Relaxed structures: CdSn3Zn2O6

In CdSn3Zn2O6, every Sn atom was replaced by Ge or Pb. Each began in the structure of CdSn3Zn2O6, and the atoms and the lattice relaxed within its symmetry.

CdSn3Zn2O6 (Cmm2), unstable to distortion according to a learned potential, relaxed in r2SCAN+rVV10 (VASP) (doubtful: two programs disagree under rev-vdW-DF2):
{"group": "Cmm2", "cell": {"a": 5.447, "b": 16.464, "c": 4.493}, "sites": [["Cd", "2b", 0, 0.5, 0.2028], ["O", "4c", 0.25, 0.25, 0.9859], ["O", "8f", 0.241, 0.0858, 0.9745], ["Sn", "2a", 0, 0, 0.7454], ["Sn", "4e", 0, 0.1673, 0.2239], ["Zn", "4e", 0, 0.3327, 0.8671]]}

CdGe3Zn2O6 (Cmm2), unstable to distortion according to a learned potential, relaxed in rev-vdW-DF2 (VASP) (doubtful: two programs disagree under rev-vdW-DF2):
{"group": "Cmm2", "cell": {"a": 5.367, "b": 16.002, "c": 4.205}, "sites": [["Cd", "2b", 0, 0.5, 0.246], ["Ge", "2a", 0, 0, 0.7664], ["Ge", "4e", 0, 0.1671, 0.2077], ["O", "4c", 0.25, 0.25, 0.9843], ["O", "8f", 0.2327, 0.0846, 0.9792], ["Zn", "4e", 0, 0.3342, 0.8434]]}

CdPb3Zn2O6 (Cmm2), unstable to distortion according to a learned potential, relaxed in rev-vdW-DF2 (VASP):
{"group": "Cmm2", "cell": {"a": 5.784, "b": 17.442, "c": 4.156}, "sites": [["Cd", "2b", 0, 0.5, 0.1393], ["O", "4c", 0.25, 0.25, 0.9659], ["O", "8f", 0.2478, 0.4114, 0.9735], ["Pb", "2a", 0, 0, 0.7096], ["Pb", "4e", 0, 0.1691, 0.2656], ["Zn", "4e", 0, 0.3314, 0.8969]]}

CdPb3Zn2O6 (Cmm2), held on the lattice of CdSn3Zn2O6, relaxed in r2SCAN+rVV10 (VASP) (doubtful: two programs disagree under rev-vdW-DF2):
{"group": "Cmm2", "cell": {"a": 5.447, "b": 16.464, "c": 4.494}, "sites": [["Cd", "2b", 0, 0.5, 0.1877], ["O", "4c", 0.25, 0.25, 0.9631], ["O", "8f", 0.2471, 0.0865, 0.9787], ["Pb", "2a", 0, 0, 0.7183], ["Pb", "4e", 0, 0.1695, 0.253], ["Zn", "4e", 0, 0.3327, 0.8735]]}

CdPb3Zn2O6 (Cmm2), held on the lattice of CdSn3Zn2O6, relaxed in rev-vdW-DF2 (VASP) (doubtful: two programs disagree under rev-vdW-DF2):
{"group": "Cmm2", "cell": {"a": 5.533, "b": 16.672, "c": 4.574}, "sites": [["Cd", "2b", 0, 0.5, 0.1693], ["O", "4c", 0.25, 0.25, 0.9732], ["O", "8f", 0.2469, 0.0869, 0.9752], ["Pb", "2a", 0, 0, 0.7173], ["Pb", "4e", 0, 0.1681, 0.2526], ["Zn", "4e", 0, 0.332, 0.8805]]}
